Relaxed structures: BaSi2

In BaSi2, one Si atom in 16 (site 2 of 2) was replaced by Ga, Ge or As. All runs used one cell of 24 atoms, in which the atoms and the lattice relaxed.

BaSi2 (R-3m), relaxed in r2SCAN (VASP):
{"group": "R-3m", "cell": {"a": 4.024, "c": 33.985}, "sites": [["Ba", "6c", 0, 0, 0.0791], ["Si", "6c", 0, 0, 0.1798], ["Si", "6c", 0, 0, 0.3435]]}

BaSi2 (R-3m), relaxed in PBEsol (VASP):
{"group": "R-3m", "cell": {"a": 3.994, "c": 33.291}, "sites": [["Ba", "6c", 0, 0, 0.0783], ["Si", "6c", 0, 0, 0.1799], ["Si", "6c", 0, 0, 0.3428]]}

Ga substituting for Si (site 2 of 2) in BaSi2 (R-3m), 1 in 16, relaxed in r2SCAN (VASP):
{"group": "R3m", "cell": {"a": 8.091, "c": 33.889}, "sites": [["Ba", "3a", 0, 0, 0.4214], ["Ba", "3a", 0, 0, 0.5783], ["Ba", "9b", 0.0019, 0.5009, 0.5789], ["Ba", "9b", 0.004, 0.502, 0.4213], ["Ga", "3a", 0, 0, 0.1567], ["Si", "3a", 0, 0, 0.3203], ["Si", "3a", 0, 0, 0.6793], ["Si", "3a", 0, 0, 0.8428], ["Si", "9b", 0.0001, 0.5, 0.3203], ["Si", "9b", 0.0002, 0.5001, 0.6798], ["Si", "9b", 0.003, 0.5015, 0.1577], ["Si", "9b", 0.1675, 0.335, 0.1756]]}

Ga substituting for Si (site 2 of 2) in BaSi2 (R-3m), 1 in 16, relaxed in PBEsol (VASP):
{"group": "R3m", "cell": {"a": 8.031, "c": 33.241}, "sites": [["Ba", "3a", 0, 0, 0.0777], ["Ba", "3a", 0, 0, 0.9221], ["Ba", "9b", 0.0025, 0.5012, 0.0783], ["Ba", "9b", 0.0048, 0.5024, 0.9218], ["Ga", "3a", 0, 0, 0.657], ["Si", "3a", 0, 0, 0.1794], ["Si", "3a", 0, 0, 0.342], ["Si", "3a", 0, 0, 0.8201], ["Si", "9b", 0.0002, 0.5001, 0.1802], ["Si", "9b", 0.0027, 0.5013, 0.6582], ["Si", "9b", 0.1668, 0.3336, 0.1534], ["Si", "9b", 0.1674, 0.3348, 0.6753]]}

Ge substituting for Si (site 2 of 2) in BaSi2 (R-3m), 1 in 16, relaxed in r2SCAN (VASP):
{"group": "R3m", "cell": {"a": 8.068, "c": 34.013}, "sites": [["Ba", "3a", 0, 0, 0.079], ["Ba", "3a", 0, 0, 0.9203], ["Ba", "9b", 0.1668, 0.3335, 0.2542], ["Ba", "9b", 0.1678, 0.3356, 0.4129], ["Ge", "3a", 0, 0, 0.3453], ["Si", "3a", 0, 0, 0.1797], ["Si", "3a", 0, 0, 0.6565], ["Si", "3a", 0, 0, 0.8203], ["Si", "9b", 0.0005, 0.5003, 0.1798], ["Si", "9b", 0.0046, 0.5023, 0.6557], ["Si", "9b", 0.1667, 0.3333, 0.1535], ["Si", "9b", 0.1672, 0.3343, 0.6769]]}

Ge substituting for Si (site 2 of 2) in BaSi2 (R-3m), 1 in 16, relaxed in PBEsol (VASP):
{"group": "R3m", "cell": {"a": 8.007, "c": 33.37}, "sites": [["Ba", "3a", 0, 0, 0.4217], ["Ba", "3a", 0, 0, 0.5791], ["Ba", "9b", 0.0005, 0.5003, 0.5785], ["Ba", "9b", 0.0026, 0.5013, 0.4211], ["Ge", "3a", 0, 0, 0.1551], ["Si", "3a", 0, 0, 0.3201], ["Si", "3a", 0, 0, 0.6799], ["Si", "3a", 0, 0, 0.843], ["Si", "9b", 0.0007, 0.5004, 0.1568], ["Si", "9b", 0.1667, 0.3334, 0.0134], ["Si", "9b", 0.167, 0.3339, 0.6533], ["Si", "9b", 0.1689, 0.3379, 0.1773]]}

As substituting for Si (site 2 of 2) in BaSi2 (R-3m), 1 in 16, relaxed in r2SCAN (VASP):
{"group": "R3m", "cell": {"a": 8.082, "c": 33.872}, "sites": [["As", "3a", 0, 0, 0.3412], ["Ba", "3a", 0, 0, 0.0791], ["Ba", "3a", 0, 0, 0.9192], ["Ba", "9b", 0.0013, 0.5006, 0.0796], ["Ba", "9b", 0.0017, 0.5008, 0.9214], ["Si", "3a", 0, 0, 0.1801], ["Si", "3a", 0, 0, 0.6569], ["Si", "3a", 0, 0, 0.8196], ["Si", "9b", 0.0001, 0.5, 0.3446], ["Si", "9b", 0.0007, 0.5004, 0.1799], ["Si", "9b", 0.0147, 0.5073, 0.6558], ["Si", "9b", 0.1667, 0.3333, 0.1535]]}

As substituting for Si (site 2 of 2) in BaSi2 (R-3m), 1 in 16, relaxed in PBEsol (VASP):
{"group": "R3m", "cell": {"a": 8.022, "c": 33.182}, "sites": [["As", "3a", 0, 0, 0.1596], ["Ba", "3a", 0, 0, 0.4217], ["Ba", "3a", 0, 0, 0.5799], ["Ba", "9b", 0.1677, 0.3354, 0.9111], ["Ba", "9b", 0.1677, 0.3355, 0.7546], ["Si", "3a", 0, 0, 0.3197], ["Si", "3a", 0, 0, 0.6808], ["Si", "3a", 0, 0, 0.8427], ["Si", "9b", 0.1667, 0.3335, 0.0133], ["Si", "9b", 0.1669, 0.3339, 0.6533], ["Si", "9b", 0.1673, 0.3345, 0.4892], ["Si", "9b", 0.1737, 0.3475, 0.177]]}
